Relaxed structures: NbIr3

In NbIr3, one Nb atom in 8 was replaced by Sc or W. All runs used one cell of 32 atoms, in which the atoms and the lattice relaxed.

NbIr3 (Pm-3m), relaxed in OFR2 (VASP):
{"group": "Pm-3m", "cell": {"a": 3.888}, "sites": [["Ir", "3c", 0, 0.5, 0.5], ["Nb", "1a", 0, 0, 0]]}

Sc substituting for Nb in NbIr3 (Pm-3m), 1 in 8, relaxed in r2SCAN (VASP):
{"group": "Pm-3m", "cell": {"a": 7.812}, "sites": [["Ir", "12i", 0, 0.2525, 0.2525], ["Ir", "12j", 0.2505, 0.2505, 0.5], ["Nb", "1b", 0.5, 0.5, 0.5], ["Nb", "3c", 0, 0.5, 0.5], ["Nb", "3d", 0, 0, 0.5], ["Sc", "1a", 0, 0, 0]]}

Sc substituting for Nb in NbIr3 (Pm-3m), 1 in 8, relaxed in PBEsol (VASP):
{"group": "Pm-3m", "cell": {"a": 7.767}, "sites": [["Ir", "12i", 0, 0.2523, 0.2523], ["Ir", "12j", 0.2505, 0.2505, 0.5], ["Nb", "1b", 0.5, 0.5, 0.5], ["Nb", "3c", 0, 0.5, 0.5], ["Nb", "3d", 0, 0, 0.5], ["Sc", "1a", 0, 0, 0]]}

Sc substituting for Nb in NbIr3 (Pm-3m), 1 in 8, relaxed in OFR2 (VASP):
{"group": "Pm-3m", "cell": {"a": 7.78}, "sites": [["Ir", "12i", 0, 0.2524, 0.2524], ["Ir", "12j", 0.2505, 0.2505, 0.5], ["Nb", "1b", 0.5, 0.5, 0.5], ["Nb", "3c", 0, 0.5, 0.5], ["Nb", "3d", 0, 0, 0.5], ["Sc", "1a", 0, 0, 0]]}

W substituting for Nb in NbIr3 (Pm-3m), 1 in 8, relaxed in r2SCAN (VASP):
{"group": "Pm-3m", "cell": {"a": 7.801}, "sites": [["Ir", "12i", 0, 0.2481, 0.2481], ["Ir", "12j", 0.2497, 0.2497, 0.5], ["Nb", "1b", 0.5, 0.5, 0.5], ["Nb", "3c", 0, 0.5, 0.5], ["Nb", "3d", 0, 0, 0.5], ["W", "1a", 0, 0, 0]]}

W substituting for Nb in NbIr3 (Pm-3m), 1 in 8, relaxed in PBEsol (VASP):
{"group": "Pm-3m", "cell": {"a": 7.759}, "sites": [["Ir", "12i", 0, 0.2483, 0.2483], ["Ir", "12j", 0.2497, 0.2497, 0.5], ["Nb", "1b", 0.5, 0.5, 0.5], ["Nb", "3c", 0, 0.5, 0.5], ["Nb", "3d", 0, 0, 0.5], ["W", "1a", 0, 0, 0]]}

W substituting for Nb in NbIr3 (Pm-3m), 1 in 8, relaxed in OFR2 (VASP):
{"group": "Pm-3m", "cell": {"a": 7.771}, "sites": [["Ir", "12i", 0, 0.2482, 0.2482], ["Ir", "12j", 0.2497, 0.2497, 0.5], ["Nb", "1b", 0.5, 0.5, 0.5], ["Nb", "3c", 0, 0.5, 0.5], ["Nb", "3d", 0, 0, 0.5], ["W", "1a", 0, 0, 0]]}
